Relaxed structures: Cu2HgSiSe4

In Cu2HgSiSe4, every Cu atom was replaced by Li or Au. Each began in the structure of Cu2HgSiSe4, and the atoms and the lattice relaxed within its symmetry.

Cu2HgSiSe4 (I-42m), relaxed in PBEsol (our DFT code):
{"group": "I-42m", "cell": {"a": 5.709, "c": 10.822}, "sites": [["Cu", "4d", 0, 0.5, 0.25], ["Hg", "2a", 0, 0, 0], ["Se", "8i", 0.2232, 0.2232, 0.6343], ["Si", "2b", 0, 0, 0.5]]}

Cu2HgSiSe4 (I-42m), relaxed in LDA (GPAW):
{"group": "I-42m", "cell": {"a": 5.652, "c": 10.753}, "sites": [["Cu", "4d", 0, 0.5, 0.25], ["Hg", "2a", 0, 0, 0], ["Se", "8i", 0.224, 0.224, 0.6347], ["Si", "2b", 0, 0, 0.5]]}

Cu2HgSiSe4 (I-42m), relaxed in vdW-DF2 (VASP):
{"group": "I-42m", "cell": {"a": 6.053, "c": 11.244}, "sites": [["Cu", "4d", 0, 0.5, 0.25], ["Hg", "2a", 0, 0, 0], ["Se", "8i", 0.2177, 0.2177, 0.6326], ["Si", "2b", 0, 0, 0.5]]}

Cu2HgSiSe4 (I-42m), relaxed in r2SCAN0 (VASP):
{"group": "I-42m", "cell": {"a": 5.714, "c": 10.942}, "sites": [["Cu", "4d", 0, 0.5, 0.25], ["Hg", "2a", 0, 0, 0], ["Se", "8i", 0.2208, 0.2208, 0.6297], ["Si", "2b", 0, 0, 0.5]]}

Cu2HgSiSe4 (I-42m), relaxed in WC (SIESTA):
{"group": "I-42m", "cell": {"a": 5.748, "c": 10.787}, "sites": [["Cu", "4d", 0, 0.5, 0.25], ["Hg", "2a", 0, 0, 0], ["Se", "8i", 0.2249, 0.2249, 0.6345], ["Si", "2b", 0, 0, 0.5]]}

Li2HgSiSe4 (I-42m), relaxed in PBEsol (our DFT code):
{"group": "I-42m", "cell": {"a": 5.721, "c": 11.489}, "sites": [["Hg", "2a", 0, 0, 0], ["Li", "4d", 0, 0.5, 0.25], ["Se", "8i", 0.2202, 0.2202, 0.6242], ["Si", "2b", 0, 0, 0.5]]}

Li2HgSiSe4 (I-42m), relaxed in vdW-DF2 (VASP):
{"group": "I-42m", "cell": {"a": 6.035, "c": 11.498}, "sites": [["Hg", "2a", 0, 0, 0], ["Li", "4d", 0, 0.5, 0.25], ["Se", "8i", 0.2146, 0.2146, 0.6281], ["Si", "2b", 0, 0, 0.5]]}

Li2HgSiSe4 (I-42m), relaxed in r2SCAN0 (VASP):
{"group": "I-42m", "cell": {"a": 5.722, "c": 11.524}, "sites": [["Hg", "2a", 0, 0, 0], ["Li", "4d", 0, 0.5, 0.25], ["Se", "8i", 0.2188, 0.2188, 0.6225], ["Si", "2b", 0, 0, 0.5]]}

Li2HgSiSe4 (I-42m), relaxed in WC (SIESTA):
{"group": "I-42m", "cell": {"a": 5.731, "c": 11.475}, "sites": [["Hg", "2a", 0, 0, 0], ["Li", "4d", 0, 0.5, 0.25], ["Se", "8i", 0.2214, 0.2214, 0.625], ["Si", "2b", 0, 0, 0.5]]}

Au2HgSiSe4 (I-42m), unstable to distortion according to a learned potential, relaxed in PBEsol (our DFT code):
{"group": "I-42m", "cell": {"a": 5.908, "c": 11.433}, "sites": [["Au", "4d", 0, 0.5, 0.25], ["Hg", "2a", 0, 0, 0], ["Se", "8i", 0.2226, 0.2226, 0.6216], ["Si", "2b", 0, 0, 0.5]]}

Au2HgSiSe4 (I-42m), unstable to distortion according to a learned potential, relaxed in LDA (GPAW):
{"group": "I-42m", "cell": {"a": 5.859, "c": 11.372}, "sites": [["Au", "4d", 0, 0.5, 0.25], ["Hg", "2a", 0, 0, 0], ["Se", "8i", 0.2236, 0.2236, 0.6213], ["Si", "2b", 0, 0, 0.5]]}

Au2HgSiSe4 (I-42m), unstable to distortion according to a learned potential, relaxed in vdW-DF2 (VASP):
{"group": "I-42m", "cell": {"a": 6.306, "c": 11.821}, "sites": [["Au", "4d", 0, 0.5, 0.25], ["Hg", "2a", 0, 0, 0], ["Se", "8i", 0.2153, 0.2153, 0.6201], ["Si", "2b", 0, 0, 0.5]]}

Au2HgSiSe4 (I-42m), unstable to distortion according to a learned potential, relaxed in HSE06 (VASP):
{"group": "I-42m", "cell": {"a": 5.884, "c": 11.75}, "sites": [["Au", "4d", 0, 0.5, 0.25], ["Hg", "2a", 0, 0, 0], ["Se", "8i", 0.2204, 0.2204, 0.6179], ["Si", "2b", 0, 0, 0.5]]}

Au2HgSiSe4 (I-42m), unstable to distortion according to a learned potential, relaxed in r2SCAN0 (VASP):
{"group": "I-42m", "cell": {"a": 5.846, "c": 11.685}, "sites": [["Au", "4d", 0, 0.5, 0.25], ["Hg", "2a", 0, 0, 0], ["Se", "8i", 0.2205, 0.2205, 0.6176], ["Si", "2b", 0, 0, 0.5]]}

Au2HgSiSe4 (I-42m), unstable to distortion according to a learned potential, relaxed in WC (SIESTA):
{"group": "I-42m", "cell": {"a": 5.839, "c": 11.869}, "sites": [["Au", "4d", 0, 0.5, 0.25], ["Hg", "2a", 0, 0, 0], ["Se", "8i", 0.2254, 0.2254, 0.6194], ["Si", "2b", 0, 0, 0.5]]}
